Relaxed structures: Ru2Si3

Biaxial strain was applied to Ru2Si3 in the (001) plane. Positive strain is tensile. The atoms and the rest of the lattice relaxed, so that the only stress is the imposed one.

Ru2Si3 (P-4c2), -0.75% biaxial strain in the (001) plane, relaxed in PBEsol (VASP):
{"group": "P-4c2", "cell": {"a": 5.508, "c": 8.904}, "sites": [["Ru", "2b", 0.5, 0.5, 0.25], ["Ru", "2c", 0, 0, 0], ["Ru", "4i", 0, 0.5, 0.3728], ["Si", "4f", 0.17, 0.17, 0.75], ["Si", "8j", 0.2078, 0.3565, 0.09]]}

Ru2Si3 (P-4c2), +0.75% biaxial strain in the (001) plane, relaxed in PBEsol (VASP):
{"group": "P-4c2", "cell": {"a": 5.592, "c": 8.793}, "sites": [["Ru", "2b", 0.5, 0.5, 0.25], ["Ru", "2c", 0, 0, 0], ["Ru", "4i", 0, 0.5, 0.3711], ["Si", "4f", 0.1708, 0.1708, 0.75], ["Si", "8j", 0.2065, 0.3547, 0.091]]}

Ru2Si3 (P-4c2), +1.5% biaxial strain in the (001) plane, relaxed in PBEsol (VASP):
{"group": "P-4c2", "cell": {"a": 5.633, "c": 8.741}, "sites": [["Ru", "2b", 0.5, 0.5, 0.25], ["Ru", "2c", 0, 0, 0], ["Ru", "4i", 0, 0.5, 0.3704], ["Si", "4f", 0.1712, 0.1712, 0.75], ["Si", "8j", 0.206, 0.3539, 0.0914]]}

Ru2Si3 (P-4c2), +1.5% biaxial strain in the (001) plane, other dimensions held, relaxed in PBEsol (VASP):
{"group": "P-4c2", "cell": {"a": 5.633, "c": 8.848}, "sites": [["Ru", "2b", 0.5, 0.5, 0.25], ["Ru", "2c", 0, 0, 0], ["Ru", "4i", 0, 0.5, 0.3716], ["Si", "4f", 0.1714, 0.1714, 0.75], ["Si", "8j", 0.207, 0.3537, 0.0909]]}
